Crystal record: NaP3O8 (C2/m)

This crystal was built from AgP3O8 (C2/m) by replacing Ag by Na.

We optimised the atoms and lattice with plane-wave r2SCAN in VASP, keeping the symmetry. For comparison we relaxed it with the hybrid HSE06 (VASP), PBEsol (VASP) and the machine-learned potential MACE-MPA-0.

Computing times, on virtual CPUs of a shared Intel Xeon server
Method | k-points | One run
r2SCAN (VASP) | 6×6×3 | 3.1 min on 1 CPU
PBEsol (VASP) | 6×6×3 | 74 s on 1 CPU
SCAN+rVV10 (VASP) | 6×6×3 | 3.4 min on 2 CPUs
TPSS (VASP) | 6×6×3 | 2.4 min on 2 CPUs
HSE06 (VASP) | 3×3×2 | 12 min on 2 CPUs
DD-r2SCANH (VASP) | 4×4×2 | 2.8 min on 8 CPUs
MACE-MPA-0 | n/a | under 1 s on 1 CPU
One run is the wall time to compute the 12-atom cell from scratch, at fixed geometry with those k-points, plus any analysis of its bands, orbitals and charges, which differs between methods. One run of DD-r2SCANH (VASP) leaves out the run for its permittivity. Semilocal runs correct the energies, forces and stresses of HSE06 (VASP) for a coarse k-mesh, and a single run's time leaves them out.

The formation energy's elemental references include orthorhombic P. Optical values are for the mean permittivity over polarisations, from direct transitions, broadened by 0.1 eV or more, and lack excitons, local fields and phonons. They have a k-mesh of their own (12×12×6), which can leave them a few per cent off. For HSE06 they come from its own bands, often on a coarser mesh. The onset of absorption is not the band gap. In tests on known crystals, it was typically 23% too low in PBEsol and 8% too low in r2SCAN, but 9% too high with the hybrid HSE06. In tests on transparent crystals, the index at 589 nm was typically 11% too high in PBEsol and 6% too high in r2SCAN, and 3 or 4% off with the hybrid HSE06. In tests on known crystals, the index and extinction at 193 nm were typically 0.1 off, and at times 0.6. A method whose gap is too narrow can find absorption in a crystal that is really transparent at that wavelength. The HSE06 k-mesh is coarse, which can put its gap about 0.1 eV off.

Monoclinic, C2/m (No. 12), with a = 7.518 Å, b = 4.862 Å, c = 7.170 Å, β = 92.6°
O 4i (0.219, 0, 0.541), 4i (0.701, 0, 0.104), 8j (0.020, 0.243, 0.331)
P 2c (0, 0, 1/2), 4i (0.640, 0, 0.296)
Na 2a (0, 0, 0)

At 0 K, PBEsol finds it unstable against strain.

Property | r2SCAN | HSE06 | PBEsol | MACE-MPA-0
Band gap (eV) | 5.45 | 6.80 | 4.51 | n/a
Formation energy (eV/atom) | −2.251 | −2.192 | −2.153 | −2.181
Volume per atom (Å³) | 10.91 | 11.47 | 11.26 | 12.02
Onset of strong absorption (10 per μm), in eV | 7.43 | 8.60 | 6.38 | n/a
Reflectance at 589 nm (%) | 5.9 | 4.7 | 7.0 | n/a
Refractive index at 589 nm | 1.64 | 1.55 | 1.72 | n/a
Extinction coefficient at 193 nm | 0.05 | 0.00 | 0.16 | n/a
Harmonic-mean electron mass (m_e) | 0.706 | n/a | 0.701 | n/a

In r2SCAN the gap is indirect; the valence edge is mainly O p; the conduction edge is mainly P s and O s. Local-orbital LDA in the program SIESTA disagrees on the harmonic-mean electron mass, giving 0.992 m_e. The hybrid DD-r2SCANH in the program VASP disagrees on the band gap, giving 9.08 eV.